Computed properties of HfV2Nb2N5 (I4mm)

HfV2Nb2N5 was built from HfTa2Nb2N5 (I4mm; itself made from NbN by substitution) by replacing Ta by V.

Method
VASP relaxed the cell in PBEsol, with PBE PAW potentials (N, V_sv, Nb_sv, Hf_pv), a 520 eV cutoff, Gaussian smearing of 0.1 eV. A copy was also relaxed with the machine-learned potential SevenNet-l3i5.

Computing times, on virtual CPUs of a shared server
Method | k-points | One run
PBEsol (VASP) | 10×10×10 | 3.2 min on 2 CPUs
SCAN (VASP) | 10×10×10 | 7.1 min on 2 CPUs
SevenNet-l3i5 | n/a | 1 s on 1 CPU
One run is the wall time to compute the 10-atom cell from scratch, at fixed geometry with those k-points, plus any analysis of its bands, orbitals and charges, which differs between methods.

A machine-learned potential finds that this structure, once disturbed, distorts and gains at least 15 meV per atom. The density of states is a broadened average over interpolated bands, and can be 20% or more from the value at the Fermi level itself.

Structure
The crystal is tetragonal (I4mm). Its primitive cell in extended XYZ format, in Å:
10
Lattice="-3.0326 0 0 0 -3.0326 0 -1.5163 1.5163 10.9147" pbc="T T T"
N -1.516 -1.516 10.835
N -1.516 -1.516 2.191
N -3.033 0 4.367
N -1.516 -1.516 6.542
N -3.033 0 8.843
Nb -3.033 0 6.757
Nb -1.516 -1.516 0.095
Hf -1.516 -1.516 4.277
V -3.033 0 2.035
V -1.516 -1.516 8.633

Stability
At 0 K, SevenNet-l3i5 finds it unstable, with imaginary vibration in a supercell of 40 atoms (down to 106i cm⁻¹).

Properties
Method | Formation energy (eV/atom) | Volume per atom (Å³) | Bulk modulus (GPa) | Density of states at E_F (states/eV per atom)
PBEsol | −1.334 | 10.04 | n/a | 0.59
SevenNet-l3i5 | −1.105 | 10.52 | 287 | n/a

It has no band gap in PBEsol, and the states at the Fermi level are mainly V d.